Crystal record: ZrTiC2 (P2/m)

This crystal was modelled from ZrTiGe2 (Pm; itself made from TiSi by substitution) by replacing Ge by C.

PBEsol: plane-wave DFT (GPAW), gave the structure
optB86b-vdW: plane-wave DFT (VASP), relaxed for itself

Computing times, on virtual CPUs of a shared server
Method | k-points | One run
PBEsol (GPAW) | 16×12×8 | 3.4 min on 2 CPUs
optB86b-vdW (VASP) | 16×12×8 | not given
One run is the wall time to compute the 4-atom cell from scratch, at fixed geometry with those k-points, plus any analysis of its bands, orbitals and charges, which differs between methods.

The cell's proportions changed by 26% as it relaxed. A machine-learned potential finds that this structure, once disturbed, distorts and gains at least 824 meV per atom. The formation energy's elemental references include diamond-cubic C. The plasma energy is the unscreened one, from the bands' slopes on the Fermi surface, which was sampled on a fine grid of its own, and not on the k-mesh. It is not the plasmon's energy, which is shifted by transitions between bands. Among metals that have been measured, Drude fits to optical data mostly come within 10% of such values for simple and noble metals. They are up to about 40% lower for transition metals and their compounds, and lower still for strongly correlated ones. The mean over directions is a root mean square. The product ρλ of resistivity and mean free path follows from the Fermi surface alone, which was sampled on a fine grid of its own, and not on the k-mesh. It assumes one mean free path λ for all electrons, and gives neither ρ nor λ by itself. The smaller it is, the less resistivity a thin film's or wire's surfaces add. As a guide to real films it is rough: among metals that have been measured, fits to resistivity against thickness match it for some, and are larger for most, at times tenfold. The mean over directions is a harmonic one.

Property | PBEsol | optB86b-vdW
Formation energy (eV/atom) | −0.060 | −0.118
Volume per atom (Å³) | 11.65 | 11.95
Drude plasma energy (mean over directions), in eV | 4.10 | n/a
Resistivity times mean free path, ρλ (mean over directions), in 10⁻¹⁶ Ω m² | 17.6 | n/a

It has no band gap in PBEsol, and the states at the Fermi level are mainly Ti d and Zr d. The machine-learned potential SevenNet-0 has no result, as it relaxes the parent to another structure.

The crystal is monoclinic, P2/m (No. 10), with a = 2.896 Å, b = 2.978 Å, c = 5.465 Å, β = 98.7°. Its sites are Ti 1g (1/2, 0, 1/2); C 2n (0.727, 1/2, 0.262); Zr 1a (0, 0, 0).